Relaxed structures: VO2

One point defect at a time was put into VO2: O vacancy; V vacancy. The perfect cell has 24 atoms. Its lattice was held, and the atoms relaxed.

A neutral O vacancy in VO2 (P42/mnm), 24-atom cell, spin-polarized, relaxed in LDA (Quantum ESPRESSO):
{"group": "Imm2", "cell": {"a": 6.41, "b": 10.879, "c": 6.41}, "sites": [["O", "2a", 0, 0, 0.6688], ["O", "2b", 0, 0.5, 0.2874], ["O", "2b", 0, 0.5, 0.7113], ["O", "4d", 0, 0.2537, 0.297], ["O", "4d", 0, 0.2611, 0.7151], ["O", "8e", 0.1965, 0.12, 0.006], ["O", "8e", 0.2147, 0.377, 0.9971], ["V", "2a", 0, 0, 0.9429], ["V", "2b", 0, 0.5, 0.9952], ["V", "4d", 0, 0.1517, 0.52], ["V", "4d", 0, 0.2576, 0.0114], ["V", "4d", 0, 0.3848, 0.499]]}

A neutral V vacancy in VO2 (P42/mnm), 24-atom cell, relaxed in LDA (Quantum ESPRESSO):
{"group": "P-1", "cell": {"a": 6.41, "b": 6.41, "c": 7.08, "alpha": 116.91, "beta": 116.91, "gamma": 90.0}, "sites": [["O", "2i", 0.0013, 0.7973, 0.5], ["O", "2i", 0.0704, 0.3731, 0.2479], ["O", "2i", 0.149, 0.8706, 0.2307], ["O", "2i", 0.2509, 0.4537, 0.9994], ["O", "2i", 0.254, 0.0546, 0.0031], ["O", "2i", 0.3189, 0.6185, 0.7407], ["O", "2i", 0.4309, 0.133, 0.7673], ["O", "2i", 0.4971, 0.3102, 0.4971], ["V", "1g", 0, 0.5, 0.5], ["V", "2i", 0.1535, 0.119, 0.7403], ["V", "2i", 0.2394, 0.7869, 0.0321], ["V", "2i", 0.3929, 0.4108, 0.2568]]}
